Relaxed structures: TaCo2Ga

In TaCo2Ga, a fraction x of the Ta atoms was replaced by Nb. Every composition used one cell of 12 atoms with 3 of these sites, and the atoms and the lattice relaxed.

TaCo2Ga (I4/mmm), spin-polarized, relaxed in HSE06:
{"group": "I4/mmm", "cell": {"a": 4.198, "c": 5.933}, "sites": [["Co", "4d", 0, 0.5, 0.25], ["Ga", "2b", 0, 0, 0.5], ["Ta", "2a", 0, 0, 0]]}

Ta2NbCo6Ga3 (Immm), spin-polarized, relaxed in PBEsol:
{"group": "Immm", "cell": {"a": 4.158, "b": 5.879, "c": 12.478}, "sites": [["Co", "4h", 0, 0.2488, 0.5], ["Co", "8l", 0, 0.2505, 0.1671], ["Ga", "2d", 0, 0.5, 0], ["Ga", "4j", 0, 0.5, 0.3337], ["Nb", "2a", 0, 0, 0], ["Ta", "4i", 0, 0, 0.3333]]}

Ta2NbCo6Ga3 (Immm), spin-polarized, relaxed in HSE06:
{"group": "Immm", "cell": {"a": 4.203, "b": 5.939, "c": 12.611}, "sites": [["Co", "4h", 0, 0.2493, 0.5], ["Co", "8l", 0, 0.2503, 0.1669], ["Ga", "2d", 0, 0.5, 0], ["Ga", "4j", 0, 0.5, 0.3334], ["Nb", "2a", 0, 0, 0], ["Ta", "4i", 0, 0, 0.3333]]}

TaNb2Co6Ga3 (Immm), spin-polarized, relaxed in PBEsol:
{"group": "Immm", "cell": {"a": 4.159, "b": 5.881, "c": 12.48}, "sites": [["Co", "4h", 0, 0.251, 0.5], ["Co", "8l", 0, 0.2494, 0.1662], ["Ga", "2d", 0, 0.5, 0], ["Ga", "4j", 0, 0.5, 0.333], ["Nb", "4i", 0, 0, 0.3334], ["Ta", "2a", 0, 0, 0]]}

TaNb2Co6Ga3 (Immm), spin-polarized, relaxed in HSE06:
{"group": "Immm", "cell": {"a": 4.21, "b": 5.947, "c": 12.631}, "sites": [["Co", "4h", 0, 0.2506, 0.5], ["Co", "8l", 0, 0.2497, 0.1664], ["Ga", "2d", 0, 0.5, 0], ["Ga", "4j", 0, 0.5, 0.3333], ["Nb", "4i", 0, 0, 0.3334], ["Ta", "2a", 0, 0, 0]]}
